Relaxed structures: MgZn3O4

In MgZn3O4, every Zn atom was replaced by Cu or Cd. Each began in the structure of MgZn3O4, and the atoms and the lattice relaxed within its symmetry.

MgCd3O4 (P-43m), relaxed in PBE (Quantum ESPRESSO):
{"group": "P-43m", "cell": {"a": 5.006}, "sites": [["Cd", "3c", 0, 0.5, 0.5], ["Mg", "1a", 0, 0, 0], ["O", "4e", 0.2312, 0.2312, 0.7688]]}
